Trigonal SbNbN2Cl2 from first principles

The starting structure is that of HfNCl (R-3m), with Hf replaced by equal parts of Sb and Nb in one ordered arrangement.

The geometry is from PBE+D3(BJ) (VASP, 520 eV cutoff) under symmetry constraints. Values from the machine-learned potential SevenNet-0+D3(BJ) follow a separate relaxation.

Computing times, on virtual CPUs of a shared server
Method | k-points | One run
PBE+D3(BJ) (VASP) | 7×7×7 | 82 s on 1 CPU
SCAN (VASP) | 7×7×7 | 3.9 min on 1 CPU
SevenNet-0+D3(BJ) | n/a | under 1 s on 1 CPU
One run is the wall time to compute the 6-atom cell from scratch, at fixed geometry with those k-points, plus any analysis of its bands, orbitals and charges, which differs between methods.

The crystal is trigonal (R3m). Its primitive cell in JSON:
{"lattice_angstrom": [[-3.5508, 0.0, 0.0], [1.7754, -3.0751, 0.0], [1.7754, 1.025, 9.5294]], "species": ["N", "N", "Cl", "Cl", "Nb", "Sb"], "fractional": [[0.6201, 0.81, 0.4301], [0.4083, 0.2042, 0.6125], [0.2205, 0.6102, 0.8307], [0.7597, 0.3798, 0.1395], [0.7628, 0.8814, 0.6441], [0.2287, 0.1143, 0.343]]}

Nb has 3 Cl at 2.71 and 4 N at 2.04 to 2.07 Å; Sb has 3 Cl at 2.82 and 4 N at 2.21 to 2.57 Å.

At 0 K, PBE+D3(BJ) finds no imaginary vibration at the zone centre, though SevenNet-0+D3(BJ) finds it unstable, with imaginary vibration in a supercell of 24 atoms (down to 128i cm⁻¹).

Property | PBE+D3(BJ) | SevenNet-0+D3(BJ)
Formation energy (eV/atom) | −0.646 | −0.652
Volume per atom (Å³) | 17.34 | 17.88
Bulk modulus (GPa) | 45 | 44
Shear modulus (GPa) | 17 | 9
Highest TO phonon at Γ (cm⁻¹) | 593 | 542

It has no band gap in PBE+D3(BJ).